Relaxed structures: CuSn

Biaxial strain was applied to CuSn in the (0001) plane. Positive strain is tensile. The atoms and the rest of the lattice relaxed, so that the only stress is the imposed one.

CuSn (P6/mmm), relaxed in PBEsol (GPAW):
{"group": "P6/mmm", "cell": {"a": 5.348, "c": 4.548}, "sites": [["Cu", "3f", 0, 0.5, 0], ["Sn", "1a", 0, 0, 0], ["Sn", "2d", "1/3", "2/3", 0.5]]}

CuSn (P6/mmm), relaxed in RPBE (VASP):
{"group": "P6/mmm", "cell": {"a": 5.493, "c": 4.726}, "sites": [["Cu", "3f", 0, 0.5, 0], ["Sn", "1a", 0, 0, 0], ["Sn", "2d", "1/3", "2/3", 0.5]]}

CuSn (P6/mmm), -1.2% biaxial strain in the (0001) plane, relaxed in PBEsol (GPAW):
{"group": "P6/mmm", "cell": {"a": 5.284, "c": 4.631}, "sites": [["Cu", "3f", 0, 0.5, 0], ["Sn", "1a", 0, 0, 0], ["Sn", "2d", "1/3", "2/3", 0.5]]}

CuSn (P6/mmm), -1.2% biaxial strain in the (0001) plane, relaxed in r2SCAN+rVV10 (VASP):
{"group": "P6/mmm", "cell": {"a": 5.296, "c": 4.65}, "sites": [["Cu", "3f", 0, 0.5, 0], ["Sn", "1a", 0, 0, 0], ["Sn", "2d", "1/3", "2/3", 0.5]]}

CuSn (P6/mmm), -1.2% biaxial strain in the (0001) plane, relaxed in LDA (SIESTA):
{"group": "P6/mmm", "cell": {"a": 5.226, "c": 4.573}, "sites": [["Cu", "3f", 0, 0.5, 0], ["Sn", "1a", 0, 0, 0], ["Sn", "2d", "1/3", "2/3", 0.5]]}

CuSn (P6/mmm), +1.2% biaxial strain in the (0001) plane, relaxed in PBEsol (GPAW):
{"group": "P6/mmm", "cell": {"a": 5.412, "c": 4.47}, "sites": [["Cu", "3f", 0, 0.5, 0], ["Sn", "1a", 0, 0, 0], ["Sn", "2d", "1/3", "2/3", 0.5]]}

CuSn (P6/mmm), +1.2% biaxial strain in the (0001) plane, relaxed in r2SCAN+rVV10 (VASP):
{"group": "P6/mmm", "cell": {"a": 5.425, "c": 4.473}, "sites": [["Cu", "3f", 0, 0.5, 0], ["Sn", "1a", 0, 0, 0], ["Sn", "2d", "1/3", "2/3", 0.5]]}

CuSn (P6/mmm), +1.2% biaxial strain in the (0001) plane, relaxed in LDA (SIESTA):
{"group": "P6/mmm", "cell": {"a": 5.353, "c": 4.435}, "sites": [["Cu", "3f", 0, 0.5, 0], ["Sn", "1a", 0, 0, 0], ["Sn", "2d", "1/3", "2/3", 0.5]]}

CuSn (P6/mmm), +2.4% biaxial strain in the (0001) plane, relaxed in PBEsol (GPAW):
{"group": "P6/mmm", "cell": {"a": 5.476, "c": 4.384}, "sites": [["Cu", "3f", 0, 0.5, 0], ["Sn", "1a", 0, 0, 0], ["Sn", "2d", "1/3", "2/3", 0.5]]}

CuSn (P6/mmm), +2.4% biaxial strain in the (0001) plane, relaxed in RPBE (VASP):
{"group": "P6/mmm", "cell": {"a": 5.625, "c": 4.579}, "sites": [["Cu", "3f", 0, 0.5, 0], ["Sn", "1a", 0, 0, 0], ["Sn", "2d", "1/3", "2/3", 0.5]]}

CuSn (P6/mmm), +2.4% biaxial strain in the (0001) plane, relaxed in r2SCAN+rVV10 (VASP):
{"group": "P6/mmm", "cell": {"a": 5.489, "c": 4.39}, "sites": [["Cu", "3f", 0, 0.5, 0], ["Sn", "1a", 0, 0, 0], ["Sn", "2d", "1/3", "2/3", 0.5]]}

CuSn (P6/mmm), +2.4% biaxial strain in the (0001) plane, relaxed in LDA (SIESTA):
{"group": "P6/mmm", "cell": {"a": 5.416, "c": 4.358}, "sites": [["Cu", "3f", 0, 0.5, 0], ["Sn", "1a", 0, 0, 0], ["Sn", "2d", "1/3", "2/3", 0.5]]}

CuSn (P6/mmm), +2.4% biaxial strain in the (0001) plane, other dimensions held, relaxed in PBEsol (GPAW):
{"group": "P6/mmm", "cell": {"a": 5.476, "c": 4.548}, "sites": [["Cu", "3f", 0, 0.5, 0], ["Sn", "1a", 0, 0, 0], ["Sn", "2d", "1/3", "2/3", 0.5]]}

CuSn (P6/mmm), +2.4% biaxial strain in the (0001) plane, other dimensions held, relaxed in r2SCAN+rVV10 (VASP):
{"group": "P6/mmm", "cell": {"a": 5.489, "c": 4.556}, "sites": [["Cu", "3f", 0, 0.5, 0], ["Sn", "1a", 0, 0, 0], ["Sn", "2d", "1/3", "2/3", 0.5]]}

CuSn (P6/mmm), +2.4% biaxial strain in the (0001) plane, other dimensions held, relaxed in LDA (SIESTA):
{"group": "P6/mmm", "cell": {"a": 5.416, "c": 4.502}, "sites": [["Cu", "3f", 0, 0.5, 0], ["Sn", "1a", 0, 0, 0], ["Sn", "2d", "1/3", "2/3", 0.5]]}
